Relaxed structures: HfPdSi

Superlattices of HfPdSi and HfIrSi were built with (010) interfaces. Each has n planes of Pd and then n of Ir, and n was varied. Each stands free: its atoms and lattice relaxed, so the two kinds of layer share one in-plane lattice. The two pure crystals are given unstrained, in the same structure.

HfPdSi (Pnma), relaxed in r2SCAN:
{"group": "Pnma", "cell": {"a": 6.572, "b": 3.869, "c": 7.563}, "sites": [["Hf", "4c", 0.0273, 0.25, 0.8207], ["Pd", "4c", 0.1425, 0.25, 0.438], ["Si", "4c", 0.2412, 0.75, 0.6241]]}

HfPdSi (Pnma), relaxed in HSE06:
{"group": "Pnma", "cell": {"a": 6.585, "b": 3.872, "c": 7.554}, "sites": [["Hf", "4c", 0.0269, 0.25, 0.8199], ["Pd", "4c", 0.1424, 0.25, 0.4383], ["Si", "4c", 0.2417, 0.75, 0.6237]]}

HfPdSi (Pnma), relaxed in HISS:
{"group": "Pnma", "cell": {"a": 6.572, "b": 3.863, "c": 7.535}, "sites": [["Hf", "4c", 0.0268, 0.25, 0.8197], ["Pd", "4c", 0.1424, 0.25, 0.4383], ["Si", "4c", 0.2421, 0.75, 0.6238]]}

Hf2IrPdSi2 (Pmc21), 1 + 1 superlattice, relaxed in PBEsol:
{"group": "Pmc2_1", "cell": {"a": 3.86, "b": 7.467, "c": 6.497}, "sites": [["Hf", "2a", 0, 0.0712, 0.5234], ["Hf", "2b", 0.5, 0.4279, 0.4741], ["Ir", "2b", 0.5, 0.1892, 0.8557], ["Pd", "2a", 0, 0.3159, 0.1505], ["Si", "2a", 0, 0.3666, 0.7662], ["Si", "2b", 0.5, 0.1227, 0.2302]]}

Hf2IrPdSi2 (Pmc21), 1 + 1 superlattice, relaxed in HSE06:
{"group": "Pmc2_1", "cell": {"a": 3.878, "b": 7.484, "c": 6.537}, "sites": [["Hf", "2a", 0, 0.07, 0.5222], ["Hf", "2b", 0.5, 0.4279, 0.4745], ["Ir", "2b", 0.5, 0.1892, 0.857], ["Pd", "2a", 0, 0.3167, 0.1504], ["Si", "2a", 0, 0.3638, 0.7663], ["Si", "2b", 0.5, 0.1228, 0.2295]]}

Hf2IrPdSi2 (Pmc21), 1 + 1 superlattice, relaxed in HISS:
{"group": "Pmc2_1", "cell": {"a": 3.868, "b": 7.459, "c": 6.517}, "sites": [["Hf", "2a", 0, 0.0697, 0.522], ["Hf", "2b", 0.5, 0.4278, 0.4746], ["Ir", "2b", 0.5, 0.1892, 0.8575], ["Pd", "2a", 0, 0.3169, 0.1501], ["Si", "2a", 0, 0.3633, 0.7663], ["Si", "2b", 0.5, 0.1225, 0.2295]]}

Hf2IrPdSi2 (P21/c), 2 + 2 superlattice, relaxed in PBEsol:
{"group": "P2_1/c", "cell": {"a": 7.72, "b": 7.474, "c": 6.493, "beta": 90.06}, "sites": [["Hf", "4e", 0.1265, 0.6785, 0.4776], ["Hf", "4e", 0.3764, 0.1796, 0.0267], ["Ir", "4e", 0.3771, 0.5661, 0.1497], ["Pd", "4e", 0.1266, 0.0622, 0.353], ["Si", "4e", 0.1263, 0.1201, 0.7351], ["Si", "4e", 0.3763, 0.6234, 0.7712]]}

Hf2IrPdSi2 (P21/c), 2 + 2 superlattice, relaxed in HSE06:
{"group": "P2_1/c", "cell": {"a": 7.758, "b": 7.494, "c": 6.53, "beta": 90.05}, "sites": [["Hf", "4e", 0.1261, 0.6789, 0.4788], ["Hf", "4e", 0.3762, 0.1806, 0.0266], ["Ir", "4e", 0.3785, 0.5668, 0.15], ["Pd", "4e", 0.127, 0.0624, 0.3533], ["Si", "4e", 0.1267, 0.1182, 0.7354], ["Si", "4e", 0.3765, 0.6229, 0.7726]]}

Hf2IrPdSi2 (P21/c), 2 + 2 superlattice, relaxed in HISS:
{"group": "P2_1/c", "cell": {"a": 7.734, "b": 7.47, "c": 6.511, "beta": 90.03}, "sites": [["Hf", "4e", 0.1261, 0.6789, 0.4791], ["Hf", "4e", 0.3761, 0.1807, 0.0265], ["Ir", "4e", 0.3786, 0.5669, 0.15], ["Pd", "4e", 0.1272, 0.0625, 0.3536], ["Si", "4e", 0.1267, 0.1179, 0.7357], ["Si", "4e", 0.3768, 0.6231, 0.773]]}

HfIrSi (Pnma), relaxed in PBEsol:
{"group": "Pnma", "cell": {"a": 6.444, "b": 3.925, "c": 7.351}, "sites": [["Hf", "4c", 0.0194, 0.25, 0.819], ["Ir", "4c", 0.1532, 0.25, 0.4355], ["Si", "4c", 0.2237, 0.75, 0.6203]]}

HfIrSi (Pnma), relaxed in HSE06:
{"group": "Pnma", "cell": {"a": 6.479, "b": 3.938, "c": 7.356}, "sites": [["Hf", "4c", 0.0185, 0.25, 0.8178], ["Ir", "4c", 0.1522, 0.25, 0.4346], ["Si", "4c", 0.2226, 0.75, 0.6188]]}

HfIrSi (Pnma), relaxed in HISS:
{"group": "Pnma", "cell": {"a": 6.455, "b": 3.925, "c": 7.329}, "sites": [["Hf", "4c", 0.0184, 0.25, 0.8176], ["Ir", "4c", 0.1517, 0.25, 0.4347], ["Si", "4c", 0.2227, 0.75, 0.619]]}
